Relaxed structures: ScInAlN3

In ScInAlN3, a fraction x of the Sc atoms was replaced by Y. Every composition used one cell of 24 atoms with 4 of these sites, and the atoms and the lattice relaxed.

YScIn2Al2N6 (Pm), relaxed in PBEsol:
{"group": "Pm", "cell": {"a": 5.522, "b": 3.172, "c": 7.697, "beta": 90.15}, "sites": [["Al", "1a", 0.9919, 0, 0.0044], ["Al", "1b", 0.5048, 0.5, 0.9957], ["In", "1a", 0.3342, 0, 0.3256], ["In", "1b", 0.8315, 0.5, 0.3281], ["N", "1a", 0.349, 0, 0.8533], ["N", "1a", 0.6661, 0, 0.1416], ["N", "1a", 0.9921, 0, 0.5002], ["N", "1b", 0.1645, 0.5, 0.1384], ["N", "1b", 0.5083, 0.5, 0.506], ["N", "1b", 0.8239, 0.5, 0.8513], ["Sc", "1a", 0.6665, 0, 0.6765], ["Y", "1b", 0.1672, 0.5, 0.6788]]}
